Relaxed structures: HfSiO4

In HfSiO4, one Hf atom in 6 was replaced by Zr or Bi. All runs used one cell of 36 atoms, in which the atoms and the lattice relaxed.

Zr substituting for Hf in HfSiO4 (I41/amd), 1 in 6, relaxed in LDA (GPAW):
{"group": "I-4m2", "cell": {"a": 6.535, "c": 17.817}, "sites": [["Hf", "2c", 0, 0.5, 0.25], ["Hf", "4e", 0, 0, 0.3334], ["Hf", "4f", 0, 0.5, 0.5834], ["O", "8i", 0, 0.1853, 0.5611], ["O", "8i", 0, 0.1854, 0.2279], ["O", "8i", 0, 0.1858, 0.894], ["O", "8i", 0, 0.3146, 0.6889], ["O", "8i", 0, 0.3147, 0.3556], ["O", "8i", 0, 0.315, 0.0222], ["Si", "2b", 0, 0, 0.5], ["Si", "2d", 0, 0.5, 0.75], ["Si", "4e", 0, 0, 0.1669], ["Si", "4f", 0, 0.5, 0.0834], ["Zr", "2a", 0, 0, 0]]}

Bi substituting for Hf in HfSiO4 (I41/amd), 1 in 6, relaxed in LDA (GPAW):
{"group": "I-4m2", "cell": {"a": 6.577, "c": 17.949}, "sites": [["Bi", "2a", 0, 0, 0], ["Hf", "2c", 0, 0.5, 0.25], ["Hf", "4e", 0, 0, 0.334], ["Hf", "4f", 0, 0.5, 0.5857], ["O", "8i", 0, 0.184, 0.5616], ["O", "8i", 0, 0.1858, 0.2297], ["O", "8i", 0, 0.1907, 0.8884], ["O", "8i", 0, 0.3139, 0.6897], ["O", "8i", 0, 0.3156, 0.3555], ["O", "8i", 0, 0.3254, 0.0196], ["Si", "2b", 0, 0, 0.5], ["Si", "2d", 0, 0.5, 0.75], ["Si", "4e", 0, 0, 0.1697], ["Si", "4f", 0, 0.5, 0.0843]]}
